Computed properties of AuNiSb (F-43m)

The starting structure is a calculated one from the Open Quantum Materials Database.

How was it computed?
We optimised the atoms and lattice with plane-wave r2SCAN in our DFT code, keeping the symmetry. For comparison we relaxed it with the hybrid HSE06 (our DFT code).

Computing times, on virtual CPUs of a shared AMD EPYC server
Method | k-points | One run
r2SCAN (our DFT code) | 10×10×10 | 27 s on 1 CPU
MS1 (VASP) | 10×10×10 | not given
MS2 (VASP) | 10×10×10 | not given
HSE06 (our DFT code) | 8×8×8 | 45 s on 2 CPUs
PBEsol+DMFT (w2dynamics) | 18×18×18 | not given
One run is the wall time to compute the 3-atom cell from scratch, at fixed geometry with those k-points, plus any analysis of its bands, orbitals and charges, which differs between methods. DMFT's k-points and times are for primitive cells, which can have fewer atoms, and one run covers its bands and all the iterations of its loop.

The properties listed below are for a state with no moment on Ni. The plasma energy is the unscreened one, from the bands' slopes on the Fermi surface, which was sampled on a fine grid of its own, and not on the k-mesh. It is not the plasmon's energy, which is shifted by transitions between bands. Among metals that have been measured, Drude fits to optical data mostly come within 10% of such values for simple and noble metals. They are up to about 40% lower for transition metals and their compounds, and lower still for strongly correlated ones. Spin-orbit coupling can matter with Au: in tests on metals with 5d elements, it lowered the plasma energy by 5% typically and 17% at most. The resistivity is only the part that phonons cause in a perfect, ordered crystal, by the Boltzmann equation with harmonic phonons and no thermal expansion. In tests, half of 74 compounds measured 1.1 to 2 times r2SCAN's value, or 1.2 to 2.1 times PBEsol's, in part from their defects. A quarter measured more, carbides often several times as much, and a few about a third less than was computed. Spin-orbit coupling is left out, and can matter with Au: in tests with Ta, W, Re, Ir and Pt, leaving it out put the resistivity 4 to 36% low. HSE06 tends to make a metal's bands too wide and its moments too large, so a GGA is often nearer to measurement.

Where are the atoms?
{"space_group": "F-43m (No. 216)", "abc_angstrom": [6.032, 6.032, 6.032], "angles": [90, 90, 90], "sites": [["Ni", "4a", 0, 0, 0], ["Sb", "4d", 0.25, 0.25, 0.75], ["Au", "4c", 0.25, 0.25, 0.25]]}

What is known of its stability?
At 0 K, r2SCAN finds no imaginary vibration in a supercell of 192 atoms.

What does the calculation predict?
Formation energy (eV/atom): r2SCAN gives −0.069, HSE06 gives −0.107
Volume per atom (Å³): r2SCAN gives 18.29, HSE06 gives 18.12
Resistivity from phonons at 300 K (mean over directions), in μΩ cm: r2SCAN gives 12.0
Drude plasma energy (mean over directions), in eV: r2SCAN gives 6.99

It has no band gap in r2SCAN, and the states at the Fermi level are mainly Ni d and Sb p. It has none in HSE06 either. Dynamical mean-field theory (PBEsol+DMFT in w2dynamics; U = 8.5 eV and J = 0.93 eV on Ni d; a static U of 2 eV on Sb p) describes the paramagnet at 600 K. Such results depend on U and J, and some true Mott insulators stay metals. The paramagnet is a Fermi liquid. It has a mass enhancement of 1.2 and no large unscreened d moment.